Tetragonal Ge2TiSiN4 from first principles

This crystal was built from Ge2SnSiN4 (I-4; itself made from MgSiN2 by substitution) by replacing Sn by Ti.

How was it computed?
The geometry is from r2SCAN (our DFT code, 500 eV cutoff) under symmetry constraints. Values from PBEsol (our DFT code) and the machine-learned potential PET-OMAD-S follow a separate relaxation.

Computing times, on virtual CPUs of a shared Intel Xeon (Granite Rapids) server
Method | k-points | One run
r2SCAN (our DFT code) | 11×11×11 | 3.2 min on 2 CPUs
r2SCAN (VASP) | 11×11×11 | not given
PBEsol (our DFT code) | 11×11×11 | 2.7 min on 1 CPU
PET-OMAD-S | n/a | under 1 s on 1 CPU
One run is the wall time to compute the 8-atom cell from scratch, at fixed geometry with those k-points, plus any analysis of its bands, orbitals and charges, which differs between methods.

A machine-learned potential finds that this structure, once disturbed, distorts and gains at least 281 meV per atom. The density of states is a broadened average over interpolated bands, and can be 20% or more from the value at the Fermi level itself.

Where are the atoms?
The crystal is tetragonal (I-4). Its primitive cell in extended XYZ format, in Å:
8
Lattice="-2.4803 2.4803 4.2935 2.4803 -2.4803 4.2935 2.4803 2.4803 -4.2935" pbc="T T T"
N 1.349 0.824 3.196
N 3.305 1.132 1.097
N 1.132 1.656 -1.097
N -0.824 1.349 5.391
Si 2.48 0 2.147
Ge 0 0 0
Ge 0 2.48 2.147
Ti 0 0 4.293

What does the calculation predict?
Property | Method and value
Formation energy (eV/atom) | r2SCAN gives −0.280, PBEsol gives −0.337, PET-OMAD-S gives −0.390
Volume per atom (Å³) | r2SCAN gives 13.21, PBEsol gives 13.00, PET-OMAD-S gives 12.91
Density of states at E_F (states/eV per atom) | r2SCAN gives 0.12, PBEsol gives 0.17

It has no band gap in r2SCAN. In VASP, r2SCAN gives a formation energy of −0.322 eV/atom.

What is known of its stability?
At 0 K, PET-OMAD-S finds it unstable, with imaginary vibration at the zone centre (down to 247i cm⁻¹).